Relaxed structures from a DFT study of interstitial Si in AlN (P63mc)

They can include metastable forms, forms that only their symmetry keeps from distorting, and reference structures, such as a clean host or a free molecule. Many lattices were held, and may come from another functional.

A supercell with the defect (36 Al, 36 N and 1 Si atoms, charge +2), relaxed in r2SCAN:
73
Lattice="9.3154 0 0 4.6577 8.0673 0 0 0 9.952" pbc="T T T"
Si 7.766 2.686 1.329
N 3.103 1.795 1.9
N 4.641 4.488 1.899
N 10.88 4.488 1.899
N 6.204 7.167 1.9
N 9.317 7.167 1.899
N 12.418 7.152 1.899
N 6.325 1.857 2.014
N 9.197 1.858 2.022
N 7.761 4.345 2.013
Al 1.563 0.89 2.492
Al 4.646 0.89 2.492
Al 3.105 3.588 2.489
Al 4.656 6.273 2.489
Al 7.763 6.288 2.491
Al 10.87 6.274 2.489
Al 7.763 0.711 2.711
Al 6.051 3.677 2.708
Al 9.475 3.678 2.711
N 1.55 0.901 4.377
N 4.665 0.902 4.376
N 3.108 3.587 4.375
N 4.661 6.277 4.376
N 7.765 6.271 4.375
N 10.87 6.277 4.375
N 7.765 0.873 4.518
N 6.191 3.6 4.515
N 9.34 3.601 4.518
Al 3.105 1.797 4.979
Al 6.185 1.779 5.034
Al 9.34 1.779 5.034
Al 4.611 4.509 5.025
Al 7.762 4.511 5.034
Al 10.916 4.51 5.025
Al 12.421 7.116 5.025
Al 6.207 7.169 4.979
Al 9.319 7.17 4.979
N 3.103 1.794 6.873
N 6.193 1.782 6.907
N 9.327 1.783 6.908
N 4.618 4.501 6.874
N 7.76 4.497 6.907
N 10.904 4.502 6.874
N 12.418 7.124 6.874
N 6.205 7.167 6.874
N 9.316 7.167 6.874
Al 7.762 0.847 7.377
Al 6.168 3.609 7.38
Al 9.357 3.611 7.377
Al 1.574 0.884 7.462
Al 4.636 0.884 7.463
Al 3.105 3.586 7.486
Al 4.657 6.274 7.486
Al 7.762 6.299 7.463
Al 10.868 6.274 7.487
N 7.764 0.796 9.237
N 6.126 3.638 9.241
N 9.405 3.64 9.238
N 1.555 0.899 9.373
N 4.659 0.898 9.373
N 3.107 3.586 9.381
N 4.661 6.277 9.381
N 7.765 6.278 9.373
N 10.869 6.278 9.381
Al 6.248 1.814 9.677
Al 9.276 1.816 9.668
Al 7.763 4.439 9.678
Al 3.105 1.802 9.948
Al 4.642 4.491 9.932
Al 10.884 4.491 9.932
Al 6.203 7.168 9.948
Al 9.323 7.167 9.948
Al 12.421 7.153 9.932

A supercell with the defect (96 Al, 96 N and 1 Si atoms, charge +2), relaxed in r2SCAN:
193
Lattice="12.4205 0 0 6.2102 10.7565 0 0 0 14.928" pbc="T T T"
Al 10.868 9.86 0.002
Si 10.868 2.689 1.334
N 3.083 1.8 1.902
N 6.232 1.8 1.902
N 4.657 4.485 1.9
N 7.739 4.495 1.901
N 13.996 4.495 1.901
N 9.319 7.147 1.902
N 12.416 7.147 1.902
N 6.207 7.169 1.9
N 15.528 7.169 1.9
N 17.078 9.833 1.901
N 7.744 9.875 1.902
N 10.867 9.86 1.902
N 13.99 9.875 1.902
N 9.437 1.863 2.019
N 12.298 1.863 2.019
N 10.867 4.34 2.019
Al 1.558 0.893 2.502
Al 4.658 0.896 2.486
Al 7.757 0.893 2.502
Al 3.129 3.591 2.5
Al 6.186 3.591 2.5
Al 4.658 6.275 2.495
Al 7.746 6.293 2.5
Al 10.868 6.281 2.502
Al 13.99 6.293 2.5
Al 6.218 8.94 2.5
Al 15.518 8.94 2.5
Al 9.316 8.964 2.486
Al 12.42 8.964 2.486
Al 10.868 0.703 2.715
Al 9.148 3.682 2.715
Al 12.588 3.682 2.715
N 1.539 0.905 4.389
N 4.658 0.9 4.381
N 7.777 0.905 4.389
N 3.102 3.589 4.397
N 6.214 3.589 4.397
N 4.658 6.275 4.39
N 7.762 6.271 4.397
N 10.868 6.259 4.389
N 13.975 6.271 4.397
N 6.206 8.965 4.397
N 9.313 8.962 4.381
N 12.424 8.962 4.381
N 15.53 8.965 4.397
N 10.868 0.871 4.522
N 9.294 3.599 4.522
N 12.443 3.599 4.522
Al 3.109 1.793 4.988
Al 6.206 1.793 4.988
Al 4.658 4.485 4.99
Al 6.207 7.169 4.99
Al 9.313 7.175 4.988
Al 12.423 7.175 4.988
Al 15.529 7.169 4.99
Al 7.765 9.856 4.988
Al 10.868 9.86 4.977
Al 13.971 9.856 4.988
Al 9.298 1.783 5.066
Al 12.438 1.783 5.066
Al 7.721 4.506 5.061
Al 10.868 4.502 5.066
Al 14.015 4.506 5.061
Al 17.078 9.812 5.061
N 3.105 1.79 6.879
N 6.21 1.79 6.879
N 9.31 1.789 6.935
N 12.425 1.789 6.935
N 4.657 4.482 6.879
N 7.75 4.489 6.928
N 10.867 4.487 6.935
N 13.985 4.489 6.928
N 6.209 7.17 6.879
N 9.317 7.172 6.879
N 12.418 7.172 6.879
N 15.526 7.17 6.879
N 17.078 9.845 6.928
N 7.764 9.861 6.879
N 10.867 9.86 6.871
N 13.971 9.861 6.879
Al 1.567 0.888 7.493
Al 4.658 0.891 7.473
Al 7.749 0.888 7.493
Al 10.868 0.887 7.505
Al 3.12 3.579 7.485
Al 6.196 3.579 7.485
Al 9.307 3.59 7.505
Al 12.429 3.59 7.505
Al 4.658 6.275 7.476
Al 7.761 6.29 7.485
Al 10.868 6.291 7.493
Al 13.975 6.29 7.485
Al 6.223 8.954 7.485
Al 9.32 8.966 7.473
Al 12.416 8.966 7.473
Al 15.513 8.954 7.485
N 1.564 0.89 9.381
N 4.658 0.892 9.368
N 7.752 0.89 9.381
N 10.868 0.89 9.396
N 3.118 3.579 9.369
N 6.199 3.579 9.369
N 9.31 3.589 9.396
N 12.427 3.589 9.396
N 4.658 6.275 9.37
N 7.763 6.289 9.369
N 10.868 6.288 9.381
N 13.973 6.289 9.369
N 6.223 8.957 9.369
N 9.32 8.966 9.368
N 12.417 8.966 9.368
N 15.514 8.957 9.369
Al 9.303 1.786 9.944
Al 12.433 1.786 9.944
Al 7.738 4.496 9.931
Al 10.868 4.496 9.944
Al 13.997 4.496 9.931
Al 17.078 9.832 9.931
Al 3.115 1.792 9.961
Al 6.2 1.792 9.961
Al 4.658 4.484 9.963
Al 6.208 7.17 9.963
Al 9.311 7.18 9.961
Al 12.425 7.18 9.961
Al 15.528 7.17 9.963
Al 7.768 9.852 9.961
Al 10.868 9.86 9.964
Al 13.967 9.852 9.961
N 9.303 1.786 11.849
N 12.432 1.786 11.849
N 7.724 4.504 11.811
N 10.867 4.495 11.849
N 14.011 4.504 11.811
N 17.078 9.815 11.811
N 3.112 1.794 11.86
N 6.203 1.794 11.86
N 4.657 4.485 11.857
N 6.207 7.169 11.857
N 9.309 7.176 11.86
N 12.425 7.176 11.86
N 15.528 7.169 11.857
N 7.764 9.852 11.86
N 10.867 9.86 11.866
N 13.971 9.852 11.86
Al 10.868 0.845 12.319
Al 9.271 3.611 12.319
Al 12.465 3.611 12.319
Al 1.574 0.884 12.417
Al 7.742 0.884 12.417
Al 3.113 3.591 12.435
Al 6.202 3.591 12.435
Al 4.658 6.275 12.442
Al 7.754 6.279 12.435
Al 10.868 6.299 12.417
Al 13.982 6.279 12.435
Al 6.209 8.954 12.435
Al 15.526 8.954 12.435
Al 4.658 0.896 12.45
Al 9.316 8.964 12.45
Al 12.42 8.964 12.45
N 10.868 0.787 14.193
N 9.221 3.641 14.193
N 12.516 3.641 14.193
N 1.544 0.902 14.336
N 7.772 0.902 14.336
N 3.116 3.588 14.341
N 6.201 3.588 14.341
N 4.658 6.275 14.346
N 7.756 6.282 14.341
N 10.868 6.265 14.336
N 13.98 6.282 14.341
N 6.214 8.954 14.341
N 15.523 8.954 14.341
N 4.658 0.899 14.355
N 9.314 8.963 14.355
N 12.423 8.963 14.355
Al 9.36 1.819 14.63
Al 12.376 1.819 14.63
Al 10.868 4.43 14.63
Al 3.101 1.801 14.921
Al 6.214 1.801 14.921
Al 4.658 4.485 14.923
Al 7.735 4.498 14.903
Al 14.001 4.498 14.903
Al 6.207 7.169 14.923
Al 9.31 7.163 14.921
Al 12.426 7.163 14.921
Al 15.529 7.169 14.923
Al 17.078 9.828 14.903
Al 7.754 9.859 14.921
Al 13.982 9.859 14.921

A supercell with the defect (36 Al, 36 N and 1 Si atoms, charge +2), relaxed in HSE06 with r2SCAN's correction to the forces for the k-mesh:
73
Lattice="9.3133 0 0 4.6567 8.0656 0 0 0 9.9491" pbc="T T T"
Si 7.765 2.686 1.33
N 3.102 1.794 1.9
N 4.64 4.487 1.899
N 10.877 4.487 1.899
N 6.203 7.166 1.9
N 9.315 7.165 1.899
N 12.416 7.151 1.899
N 6.326 1.858 2.012
N 9.193 1.859 2.022
N 7.76 4.342 2.012
Al 1.562 0.89 2.492
Al 4.645 0.89 2.491
Al 3.104 3.587 2.488
Al 4.655 6.272 2.488
Al 7.761 6.286 2.49
Al 10.868 6.272 2.488
Al 7.761 0.711 2.712
Al 6.05 3.676 2.708
Al 9.473 3.677 2.712
N 1.55 0.901 4.375
N 4.664 0.901 4.374
N 3.107 3.587 4.374
N 4.66 6.276 4.374
N 7.764 6.27 4.374
N 10.868 6.276 4.374
N 7.763 0.872 4.518
N 6.189 3.6 4.515
N 9.338 3.601 4.518
Al 3.105 1.797 4.977
Al 6.183 1.778 5.032
Al 9.339 1.778 5.032
Al 4.609 4.509 5.023
Al 7.761 4.511 5.032
Al 10.914 4.509 5.024
Al 12.418 7.114 5.024
Al 6.206 7.168 4.977
Al 9.317 7.168 4.977
N 3.102 1.794 6.871
N 6.191 1.782 6.906
N 9.325 1.782 6.907
N 4.616 4.501 6.872
N 7.758 4.496 6.906
N 10.902 4.501 6.872
N 12.415 7.122 6.872
N 6.203 7.166 6.871
N 9.314 7.165 6.871
Al 7.76 0.846 7.374
Al 6.166 3.609 7.377
Al 9.356 3.611 7.374
Al 1.574 0.883 7.459
Al 4.634 0.883 7.459
Al 3.105 3.585 7.485
Al 4.656 6.273 7.485
Al 7.761 6.299 7.46
Al 10.866 6.273 7.485
N 7.762 0.797 9.236
N 6.126 3.636 9.239
N 9.402 3.639 9.236
N 1.555 0.899 9.37
N 4.657 0.898 9.37
N 3.107 3.586 9.379
N 4.661 6.276 9.379
N 7.763 6.278 9.37
N 10.867 6.277 9.38
Al 6.245 1.812 9.669
Al 9.275 1.815 9.659
Al 7.762 4.44 9.669
Al 3.104 1.801 9.945
Al 4.642 4.49 9.93
Al 10.881 4.49 9.93
Al 6.201 7.166 9.945
Al 9.32 7.166 9.945
Al 12.418 7.152 9.93

A supercell with the defect (36 Al, 36 N and 1 Si atoms, charge +2), relaxed in PBEsol with r2SCAN's correction to the forces for the k-mesh:
73
Lattice="9.3391 0 0 4.6695 8.0879 0 0 0 9.9644" pbc="T T T"
Si 7.787 2.695 1.31
N 3.11 1.799 1.903
N 4.652 4.5 1.901
N 10.908 4.5 1.901
N 6.22 7.185 1.903
N 9.34 7.185 1.903
N 12.45 7.169 1.901
N 6.338 1.86 2.012
N 9.223 1.861 2.022
N 7.781 4.359 2.016
Al 1.565 0.894 2.493
Al 4.661 0.893 2.492
Al 3.113 3.596 2.491
Al 4.668 6.289 2.491
Al 7.782 6.301 2.492
Al 10.897 6.29 2.491
Al 7.782 0.715 2.714
Al 6.068 3.685 2.712
Al 9.498 3.686 2.716
N 1.555 0.904 4.383
N 4.677 0.904 4.382
N 3.116 3.596 4.38
N 4.673 6.293 4.381
N 7.786 6.288 4.383
N 10.898 6.294 4.381
N 7.785 0.876 4.53
N 6.207 3.609 4.528
N 9.363 3.61 4.532
Al 3.113 1.802 4.982
Al 6.2 1.783 5.04
Al 9.366 1.783 5.04
Al 4.621 4.522 5.03
Al 7.782 4.524 5.04
Al 10.946 4.523 5.031
Al 12.452 7.133 5.031
Al 6.223 7.188 4.983
Al 9.343 7.188 4.982
N 3.11 1.8 6.882
N 6.207 1.786 6.921
N 9.351 1.786 6.923
N 4.628 4.514 6.885
N 7.779 4.509 6.922
N 10.933 4.514 6.885
N 12.449 7.141 6.885
N 6.219 7.185 6.882
N 9.341 7.184 6.882
Al 7.781 0.848 7.385
Al 6.183 3.618 7.386
Al 9.381 3.62 7.383
Al 1.581 0.884 7.468
Al 4.645 0.884 7.469
Al 3.113 3.595 7.498
Al 4.669 6.29 7.497
Al 7.782 6.318 7.469
Al 10.896 6.29 7.498
N 7.784 0.801 9.254
N 6.143 3.645 9.256
N 9.428 3.649 9.253
N 1.565 0.898 9.383
N 4.665 0.897 9.384
N 3.116 3.595 9.396
N 4.674 6.294 9.396
N 7.785 6.301 9.383
N 10.897 6.295 9.396
Al 6.254 1.813 9.682
Al 9.309 1.815 9.672
Al 7.783 4.461 9.678
Al 4.655 4.502 9.947
Al 10.911 4.503 9.947
Al 12.453 7.172 9.947
Al 3.113 1.806 9.961
Al 6.219 7.186 9.961
Al 9.346 7.185 9.961
